Trigonal Ga5AlAs6 from first principles

This crystal was derived from Ga5AlN6 (R3; itself made from GaN by substitution) by replacing N by As.

PBE: plane-wave DFT (our DFT code), gave the structure
PBE0@PBE: hybrid DFT (GPAW), at the PBE geometry
PET-OMat-S: machine-learned potential, relaxed for itself

Computing times, on virtual CPUs of a shared Intel Xeon (Granite Rapids) server
Method | k-points | One run
PBE (our DFT code) | 5×5×5 | 3.1 min on 1 CPU
r2SCAN+rVV10 (our DFT code) | 5×5×5 | 2.4 min on 1 CPU
PBE0@PBE (GPAW) | 3×3×3 | not given
PET-OMat-S | n/a | under 1 s on 1 CPU
One run is the wall time to compute the 12-atom cell from scratch, at fixed geometry with those k-points, plus any analysis of its bands, orbitals and charges, which differs between methods.

Property | PBE | PBE0@PBE | PET-OMat-S
Band gap (eV) | 0.39 | 1.70 | n/a
Formation energy (eV/atom) | −0.363 | n/a | −0.351
Volume per atom (Å³) | 23.66 | n/a | 23.77
Bulk modulus (GPa) | 62 | n/a | 60

In PBE the gap is direct; the valence edge is mainly As p; the conduction edge is mainly Ga s and As s.

The measured band gap is 1.606 eV at 2 K (Leandro et al., 2020; the middle of 3 reports; on samples of about this composition whose sites are disordered), while PBE0@PBE gives 1.70 eV.

At 0 K, PBE finds no imaginary vibration at the zone centre.

The crystal is trigonal (R3). Its primitive cell in fractional coordinates:
a, b, c = 7.802, 7.802, 7.802 Å; α, β, γ = 53.4°, 53.4°, 53.4°
As 0.3751 0.3751 0.3751
As 0.5411 0.2083 0.8757
As 0.7084 0.7084 0.7084
As 0.8757 0.5411 0.2083
As 0.0422 0.0422 0.0422
As 0.2083 0.8757 0.5411
Al 0.1667 0.1667 0.1667
Ga 0.4999 0.4999 0.4999
Ga 0.3328 0.9997 0.6668
Ga 0.8332 0.8332 0.8332
Ga 0.6668 0.3328 0.9997
Ga 0.9997 0.6668 0.3328